Crystal record: Ti4SnGeO12 (C222)

This crystal was derived from SiO2 (P6422) by replacing 33.3% of the Si by Sn in an ordered pattern, then replacing Si by Ti, then replacing 50% of the Sn by Ge in an ordered pattern. Its cell repeats the parent's along one axis only, so it is a superlattice, whose gap and energy can be far from those of a well-mixed alloy.

The geometry is from PBEsol (VASP, 520 eV cutoff) under symmetry constraints. Single-point runs followed with the hybrid HSE06 (VASP). Values from the machine-learned potential SevenNet-l3i5 follow a separate relaxation.

Computing times, on virtual CPUs of a shared server
Method | k-points | One run
PBEsol (VASP) | 4×4×2 | 3.2 min on 4 CPUs
r2SCAN (VASP) | 4×4×2 | 6.7 min on 6 CPUs
HSE06 (VASP) | 2×2×1 | 6.3 min on 2 CPUs
SevenNet-l3i5 | n/a | 1.1 s on 1 CPU
One run is the wall time to compute the 18-atom cell from scratch, at fixed geometry with those k-points, plus any analysis of its bands, orbitals and charges, which differs between methods.

data_Ti4SnGeO12
_symmetry_space_group_name_H-M 'C222'
_symmetry_Int_Tables_number 21
_cell_length_a 5.705
_cell_length_b 9.902
_cell_length_c 12.615
_cell_angle_alpha 90
_cell_angle_beta 90
_cell_angle_gamma 90
loop_
_atom_site_label
_atom_site_fract_x
_atom_site_fract_y
_atom_site_fract_z
O1 0.0025 0.2141 0.2588
O2 0.3208 0.1032 0.4222
O3 0.1964 0.6069 0.0925
Ge1 0 0.5 0.5
Sn1 0 0.5 0
Ti1 0.25 0.25 0.3431
Ti2 0.25 0.75 0.1764

Ti has 4 O at 1.80 to 1.81 Å; Sn has 4 O at 1.93 Å; Ge has 4 O at 1.75 Å.

Property | Method and value
Band gap (eV) | PBEsol gives 3.51, HSE06 gives 5.19
Formation energy (eV/atom) | PBEsol gives −2.527, SevenNet-l3i5 gives −2.495
Volume per atom (Å³) | PBEsol gives 19.80, SevenNet-l3i5 gives 20.32
Harmonic-mean electron mass (m_e) | PBEsol gives 2.442

In PBEsol the gap is direct in this ordered cell; the valence edge is mainly O p; the conduction edge is mainly Ti d and Sn s.

At 0 K, SevenNet-l3i5 finds it unstable, with imaginary vibration at the zone centre (down to 41i cm⁻¹).